Computed properties of Zn2HgTe3 (Imm2)

This crystal was derived from Cd2HgTe3 (Imm2; itself made from CdTe by substitution) by replacing Cd by Zn.

Method
Structure relaxed by PBE in the program VASP. Also run on that structure: the hybrid HSE06@PBE (GPAW) and r2SCAN+rVV10 (VASP). Relaxed separately: the machine-learned potential PET-OMat-S.

Computing times, on virtual CPUs of a shared server
Method | k-points | One run
PBE (VASP) | 8×8×8 | not given
r2SCAN+rVV10 (VASP) | 8×8×8 | not given
HSE06@PBE (GPAW) | 5×5×5 | 15 min on 6 CPUs
PET-OMat-S | n/a | under 1 s on 1 CPU
One run is the wall time to compute the 6-atom cell from scratch, at fixed geometry with those k-points, plus any analysis of its bands, orbitals and charges, which differs between methods.

Spin-orbit coupling is left out of the properties listed below, though the crystal holds Hg and Te.

Structure
The crystal is orthorhombic (Imm2). Its primitive cell in fractional coordinates:
a, b, c = 4.47, 6.353, 7.752 Å; α, β, γ = 65.81°, 106.76°, 90°
Zn 0.6691 0.3303 0.3383
Zn 0.3309 0.6685 0.6617
Te 0.1749 0.088 0.3497
Te 0.8251 0.4377 0.6503
Te 0.5 0.7225 0
Hg 0 0.0029 0

Zn has 4 Te at 2.68 to 2.69 Å; Hg has 4 Te at 2.86 to 2.87 Å.

Stability
At 0 K, PET-OMat-S finds no imaginary vibration in a supercell of 24 atoms.

Properties
Property | Method and value
Band gap (eV) | PBE gives 0.29, HSE06@PBE gives 1.03, r2SCAN+rVV10 gives 0.71
Formation energy (eV/atom) | PBE gives −0.357, PET-OMat-S gives −0.363
Volume per atom (Å³) | PBE gives 31.75, PET-OMat-S gives 31.77
Bulk modulus (GPa) | PET-OMat-S gives 39

The PBE gap is so narrow that the bands may be crossed or inverted.